Relaxed structures: GaP

Films of GaP with (110) faces were cut to different thicknesses. Each has the bulk's composition, and bare surfaces. The in-plane lattice was held at the bulk's, and all atoms relaxed.

The (110) surface of GaP (F-43m), 3.8 Å film, relaxed in PBE+D3(BJ) (GPAW):
4
Lattice="5.4873 0 0 0 3.8801 0 0 0 14.922" pbc="T T F"
P 1.575 0 6.251
Ga 2.54 1.94 7.179
Ga 5.284 0 7.743
P 4.319 1.94 8.671

The (110) surface of GaP (F-43m), 7.7 Å film, relaxed in PBEsol (VASP):
8
Lattice="5.4353 0 0 0 3.8433 0 0 0 18.766" pbc="T T F"
P 1.345 0 6.277
Ga 2.463 1.922 6.943
Ga 0.137 0 8.309
P 4.208 1.922 8.468
P 1.49 0 10.298
Ga 2.855 1.922 10.457
Ga 5.181 0 11.823
P 4.062 1.922 12.489

The (110) surface of GaP (F-43m), 7.7 Å film, relaxed in PBE+D3(BJ) (GPAW):
8
Lattice="5.4873 0 0 0 3.8801 0 0 0 18.766" pbc="T T F"
P 1.348 0 6.222
Ga 2.491 1.94 6.904
Ga 0.144 0 8.289
P 4.247 1.94 8.466
P 1.504 0 10.3
Ga 2.888 1.94 10.477
Ga 5.235 0 11.862
P 4.092 1.94 12.544

The (110) surface of GaP (F-43m), 11.5 Å film, relaxed in PBEsol (VASP):
12
Lattice="5.4353 0 0 0 3.8433 0 0 0 22.6101" pbc="T T F"
P 1.295 0 6.287
Ga 2.419 1.922 6.929
Ga 0.102 0 8.333
P 4.177 1.922 8.443
P 1.433 0 10.308
Ga 2.802 1.922 10.381
Ga 0.084 0 12.229
P 4.151 1.922 12.302
P 1.46 0 14.167
Ga 2.82 1.922 14.277
Ga 5.137 0 15.681
P 4.013 1.922 16.323

The (110) surface of GaP (F-43m), 11.5 Å film, relaxed in PBE+D3(BJ) (GPAW):
12
Lattice="5.4873 0 0 0 3.8801 0 0 0 22.6101" pbc="T T F"
P 1.297 0 6.213
Ga 2.447 1.94 6.87
Ga 0.108 0 8.295
P 4.216 1.94 8.42
P 1.448 0 10.293
Ga 2.83 1.94 10.378
Ga 0.087 0 12.232
P 4.192 1.94 12.318
P 1.473 0 14.19
Ga 2.851 1.94 14.315
Ga 5.191 0 15.74
P 4.04 1.94 16.397

The (110) surface of GaP (F-43m), 15.4 Å film, relaxed in PBE+D3(BJ) (GPAW):
16
Lattice="5.4873 0 0 0 3.8801 0 0 0 26.4541" pbc="T T F"
P 1.273 0 6.198
Ga 2.426 1.94 6.848
Ga 0.089 0 8.283
P 4.196 1.94 8.396
P 1.424 0 10.284
Ga 2.805 1.94 10.347
Ga 0.066 0 12.234
P 4.182 1.94 12.276
P 1.438 0 14.178
Ga 2.81 1.94 14.22
Ga 0.062 0 16.107
P 4.168 1.94 16.17
P 1.453 0 18.058
Ga 2.832 1.94 18.171
Ga 5.17 0 19.606
P 4.017 1.94 20.257
